Relaxed structures: Y3PtAl3Ge2

One point defect at a time was put into Y3PtAl3Ge2: Ge-on-Al antisite; Ge vacancy. The perfect cell has 27 atoms. Its lattice was held, and the atoms relaxed.

Y3PtAl3Ge2 (started in P-62m), relaxed in PBEsol:
{"group": "P31m", "cell": {"a": 6.916, "c": 4.196}, "sites": [["Al", "3c", 0, 0.2329, 0.4999], ["Ge", "2b", "1/3", "2/3", 0.5], ["Pt", "1a", 0, 0, 0.9999], ["Y", "3c", 0, 0.5844, 0.0001]]}

A neutral Ge-on-Al antisite in Y3PtAl3Ge2 (P-62m), 27-atom cell, relaxed in r2SCAN:
27
Lattice="3.4854 6.0368 -4.2297 3.4854 -6.0368 -4.2297 -6.9707 0 -4.2297" pbc="T T T"
Al 0.789 -1.422 -10.557
Al -1.588 0 -10.595
Al 0.789 1.422 -10.557
Y -1.482 -2.496 -8.483
Pt 0.001 0 -8.455
Y 2.909 0 -8.537
Y -1.482 2.496 -8.483
Ge 3.494 -1.999 -6.376
Al 0.784 -1.402 -6.363
Al 0.784 1.402 -6.363
Ge 3.494 1.999 -6.376
Ge -0.159 -3.87 -6.316
Ge -3.501 -2.014 -6.333
Al -1.614 0 -6.343
Ge -3.501 2.014 -6.333
Ge -0.159 3.87 -6.316
Y 2.029 -3.562 -4.293
Pt 0.133 0 -4.309
Y 2.029 3.562 -4.293
Pt -6.847 0 -4.165
Y 2.938 0 -4.227
Y -1.485 -2.426 -4.138
Y -4.03 0 -4.147
Y -1.485 2.426 -4.138
Al 0.845 -1.39 -2.121
Ge -1.503 0 -2.105
Al 0.845 1.39 -2.121

A neutral Ge-on-Al antisite in Y3PtAl3Ge2 (P-62m), 27-atom cell, relaxed in PBEsol:
27
Lattice="3.4582 5.9898 -4.196 3.4582 -5.9898 -4.196 -6.9165 0 -4.196" pbc="T T T"
Al 0.793 -1.415 -10.478
Al -1.598 0 -10.5
Al 0.793 1.415 -10.478
Y -1.461 -2.483 -8.409
Pt 0.004 0 -8.392
Y 2.887 0 -8.443
Y -1.461 2.483 -8.409
Ge -0.113 -3.881 -6.274
Ge -3.465 -2.001 -6.289
Ge 3.465 -1.99 -6.314
Al 0.796 -1.397 -6.306
Al -1.611 0 -6.299
Al 0.796 1.397 -6.306
Ge -3.465 2.001 -6.289
Ge 3.465 1.99 -6.314
Ge -0.113 3.881 -6.274
Pt 0.09 0 -4.251
Y 2.013 -3.525 -4.24
Y 2.904 0 -4.193
Y 2.013 3.525 -4.24
Y -1.466 -2.434 -4.133
Pt -6.824 0 -4.146
Y -4.002 0 -4.143
Y -1.466 2.434 -4.133
Al 0.836 -1.391 -2.102
Ge -1.56 0 -2.085
Al 0.836 1.391 -2.102

A neutral Ge vacancy in Y3PtAl3Ge2 (P-62m), 27-atom cell, relaxed in r2SCAN:
{"group": "R3", "cell": {"a": 12.074, "c": 12.689}, "sites": [["Al", "9b", 0.1522, 0.7406, 0.5017], ["Al", "9b", 0.1542, 0.7424, 0.164], ["Al", "9b", 0.1544, 0.7456, 0.8345], ["Ge", "3a", 0, 0, 0.4934], ["Ge", "3a", 0, 0, 0.8385], ["Ge", "9b", 0.0047, 0.3359, 0.5001], ["Pt", "9b", 0.0044, 0.6667, 0.3335], ["Y", "9b", 0.0536, 0.1917, 0.6662], ["Y", "9b", 0.0551, 0.192, 0.0073], ["Y", "9b", 0.0566, 0.1944, 0.3264]]}

A neutral Ge vacancy in Y3PtAl3Ge2 (P-62m), 27-atom cell, relaxed in PBEsol:
{"group": "R3", "cell": {"a": 11.98, "c": 12.588}, "sites": [["Al", "9b", 0.1535, 0.7413, 0.1683], ["Al", "9b", 0.1558, 0.7436, 0.8309], ["Al", "9b", 0.1561, 0.7456, 0.5011], ["Ge", "3a", 0, 0, 0.1606], ["Ge", "3a", 0, 0, 0.5047], ["Ge", "9b", 0.0048, 0.336, 0.1668], ["Pt", "9b", 0.0035, 0.6669, 0.0002], ["Y", "9b", 0.0539, 0.1918, 0.3328], ["Y", "9b", 0.0545, 0.1916, 0.6737], ["Y", "9b", 0.056, 0.1942, 0.9933]]}
